Computed properties of CuAu2NiIn (P3m1)

This crystal was derived from CoAu2AgIn (P3m1; itself made from Au3In2 by substitution) by replacing Co by Cu, then replacing Ag by Ni.

Method
Structure relaxed by PBEsol in our DFT code. Relaxed separately: the machine-learned potential SevenNet-0 and BEEF-vdW (VASP).

Computing times, on virtual CPUs of a shared AMD EPYC server
Method | k-points | One run
PBEsol (our DFT code) | 11×11×8 | 70 s on 1 CPU
BEEF-vdW (VASP) | 11×11×8 | not given
r2SCAN (our DFT code) | 11×11×8 | 54 s on 1 CPU
RPA@r2SCAN (VASP) | n/a | not given
SevenNet-0 | n/a | under 1 s on 1 CPU
One run is the wall time to compute the 5-atom cell from scratch, at fixed geometry with those k-points, plus any analysis of its bands, orbitals and charges, which differs between methods. The RPA's time for a cell covers about twenty starts of its program, on the primitive cell and several k-meshes, which count as one run.

A machine-learned potential finds that this structure, once disturbed, distorts and gains at least 170 meV per atom. The properties listed below are for a state with no moment on Ni. BEEF-vdW is a GGA with nonlocal correlation for dispersion forces, fitted with surface chemistry in mind. The density of states is a broadened average over interpolated bands, and can be 20% or more from the value at the Fermi level itself.

Structure
data_CuAu2NiIn
_symmetry_space_group_name_H-M 'P3m1'
_symmetry_Int_Tables_number 156
_cell_length_a 4.26
_cell_length_b 4.26
_cell_length_c 5.409
_cell_angle_alpha 90
_cell_angle_beta 90
_cell_angle_gamma 120
loop_
_atom_site_label
_atom_site_fract_x
_atom_site_fract_y
_atom_site_fract_z
Cu1 0.3333 0.6667 0.8473
Ni1 0.3333 0.6667 0.3648
In1 0 0 0.6482
Au1 0 0 0.1726
Au2 0.6667 0.3333 0.9671

Properties
Method | Formation energy (eV/atom) | Volume per atom (Å³) | Density of states at E_F (states/eV per atom) | Highest phonon at Γ (cm⁻¹)
PBEsol | 0.145 | 17.00 | 0.56 | 213
SevenNet-0 | 0.082 | 17.99 | n/a | 195
BEEF-vdW | 0.142 | 18.56 | 0.59 | n/a

It has no band gap in PBEsol.

Stability
At 0 K, PBEsol finds almost no stiffness against one strain. In PBEsol it is unstable against its elements. The RPA's numerical error is about 5 meV per atom in a crystal with a clear gap and 15 in one without, or at times three times that, so it doesn't resolve smaller differences. Its formation energies count from magnetic elements whose own energies can be 0.1 to 0.2 eV per atom off. In RPA@r2SCAN (VASP), at the PBEsol geometry and so with some strain energy, this crystal's formation energy from the elements is 0.131 eV/atom.